PbBeSSe (R3m)

PbBeSSe was modelled from PbHgSSe (R3m; itself made from PbS by substitution) by replacing Hg by Be.

How was it computed?
PBEsol: plane-wave DFT (VASP), gave the structure

Computing times, on virtual CPUs of a shared server
Method | k-points | One run
PBEsol (VASP) | 10×10×10 | 82 s on 1 CPU
One run is the wall time to compute the 4-atom cell from scratch, at fixed geometry with those k-points, plus any analysis of its bands, orbitals and charges, which differs between methods.

An atom moved by 0.9 Å as the cell relaxed, so its bonds may not be those that it was built with. The cell's proportions changed by 47% as it relaxed. Spin-orbit coupling is left out of the properties listed below, though the crystal holds Pb. The formation energy's elemental references include the S8 molecule.

Where are the atoms?
The crystal is trigonal (R3m). Its primitive cell in extended XYZ format, in Å:
4
Lattice="1.8101 3.1351 0 -1.8101 3.1351 0 0 -2.0901 8.4997" pbc="T T T"
S 0 4.18 1.027
Se 0 0 6.289
Be 0 0 0.891
Pb 0 2.09 4.542

What does the calculation predict?
Band gap (eV): PBEsol gives 0.78
Formation energy (eV/atom): PBEsol gives −0.454
Volume per atom (Å³): PBEsol gives 24.12

In PBEsol the gap is indirect; the valence edge is mainly Se p; the conduction edge is mainly Pb p and Se p. The machine-learned potential SevenNet-l3i5 has no result, as it relaxes the crystal to another structure.